Relaxed structures: In3AlP2As2

The amount of Hg in In3AlP2As2 was varied, by putting it in place of one In atom (site 1 of 2) in cells of 32 and 16 atoms. In each cell the atoms and the lattice relaxed.

Hg substituting for In (site 1 of 2) in In3AlP2As2 (Pmm2), 8.33% Hg, relaxed in r2SCAN (VASP):
{"group": "Fmm2", "cell": {"a": 16.592, "b": 16.681, "c": 11.804}, "sites": [["Al", "8b", 0.25, 0.25, 0.0036], ["Al", "8c", 0, 0.2497, 0.5022], ["As", "8c", 0, 0.1309, 0.3815], ["As", "8c", 0, 0.1312, 0.8796], ["As", "16e", 0.2496, 0.1315, 0.3808], ["Hg", "4a", 0, 0, 0.5071], ["In", "4a", 0, 0, 0.0032], ["In", "8d", 0.2499, 0, 0.5045], ["In", "16e", 0.1238, 0.1293, 0.2463], ["In", "16e", 0.1255, 0.1282, 0.7447], ["P", "8d", 0.1245, 0, 0.1298], ["P", "8d", 0.1258, 0, 0.6295], ["P", "16e", 0.125, 0.2497, 0.6102]]}

Hg substituting for In (site 1 of 2) in In3AlP2As2 (Pmm2), 8.33% Hg, relaxed in PBEsol (VASP):
{"group": "Fmm2", "cell": {"a": 16.552, "b": 16.619, "c": 11.768}, "sites": [["Al", "8b", 0.25, 0.25, 0.0041], ["Al", "8c", 0, 0.2495, 0.5024], ["As", "8c", 0, 0.1298, 0.3818], ["As", "8c", 0, 0.131, 0.8792], ["As", "16e", 0.2494, 0.1311, 0.3805], ["Hg", "4a", 0, 0, 0.5078], ["In", "4a", 0, 0, 0.0033], ["In", "8d", 0.2499, 0, 0.5048], ["In", "16e", 0.1236, 0.1293, 0.2461], ["In", "16e", 0.1256, 0.128, 0.7446], ["P", "8d", 0.1245, 0, 0.1296], ["P", "8d", 0.1253, 0, 0.6288], ["P", "16e", 0.1249, 0.2497, 0.6107]]}

Hg substituting for In (site 1 of 2) in In3AlP2As2 (Pmm2), 8.33% Hg, relaxed in LDA (CP2K):
{"group": "Fmm2", "cell": {"a": 16.43, "b": 16.495, "c": 11.686}, "sites": [["Al", "8b", 0.25, 0.25, 0.004], ["Al", "8c", 0, 0.2494, 0.5023], ["As", "8c", 0, 0.1298, 0.3821], ["As", "8c", 0, 0.1313, 0.8794], ["As", "16e", 0.2494, 0.1314, 0.3806], ["Hg", "4a", 0, 0, 0.5075], ["In", "4a", 0, 0, 0.003], ["In", "8d", 0.2498, 0, 0.5045], ["In", "16e", 0.1236, 0.1293, 0.2462], ["In", "16e", 0.1256, 0.1281, 0.7448], ["P", "8d", 0.1245, 0, 0.1296], ["P", "8d", 0.1251, 0, 0.6287], ["P", "16e", 0.1249, 0.2497, 0.6105]]}

Hg substituting for In (site 1 of 2) in In3AlP2As2 (Pmm2), 16.7% Hg, relaxed in r2SCAN (VASP):
16
Lattice="4.1247 0 5.964 -4.1247 0 5.964 0 -8.2899 0" pbc="T T T"
P -0.001 -4.145 0.178
In 0.018 -6.157 4.529
In 0.018 -2.133 4.529
P 0.007 0 5.904
P 0.001 -4.145 6.142
Al -2.062 -4.145 7.407
Al 2.062 -4.145 7.422
Hg -2.062 0 7.378
In 2.062 0 7.41
As -2.062 -6.111 8.874
As 2.062 -6.112 8.89
As -2.062 -2.179 8.874
As 2.062 -2.178 8.89
In -0.018 -6.157 10.493
In -0.018 -2.133 10.493
P -0.007 0 11.868

Hg substituting for In (site 1 of 2) in In3AlP2As2 (Pmm2), 16.7% Hg, relaxed in PBEsol (VASP):
16
Lattice="4.1129 0 5.9463 -4.1129 0 5.9463 0 -8.2568 0" pbc="T T T"
P -0.001 -4.128 0.172
In 0.022 -6.134 4.518
In 0.022 -2.122 4.518
P 0.001 0 5.895
P 0.001 -4.128 6.118
Hg -2.056 0 7.348
Al -2.056 -4.128 7.384
Al 2.056 -4.128 7.396
In 2.056 0 7.384
As -2.056 -6.103 8.843
As -2.056 -2.153 8.843
As 2.056 -6.093 8.87
As 2.056 -2.164 8.87
In -0.022 -6.134 10.464
In -0.022 -2.122 10.464
P -0.001 0 11.841

Hg substituting for In (site 1 of 2) in In3AlP2As2 (Pmm2), 16.7% Hg, relaxed in LDA (CP2K):
16
Lattice="4.082 0 5.9033 -4.082 0 5.9033 0 -8.1952 0" pbc="T T T"
P -0.001 -4.098 0.173
In 0.023 -6.088 4.483
In 0.023 -2.107 4.483
P -0.002 0 5.854
P 0.001 -4.098 6.076
Al -2.041 -4.098 7.332
Al 2.041 -4.098 7.344
Hg -2.041 0 7.298
In 2.041 0 7.336
As -2.041 -6.058 8.774
As 2.041 -6.043 8.805
As 2.041 -2.152 8.805
As -2.041 -2.137 8.774
In -0.023 -6.088 10.386
In -0.023 -2.107 10.386
P 0.002 0 11.757
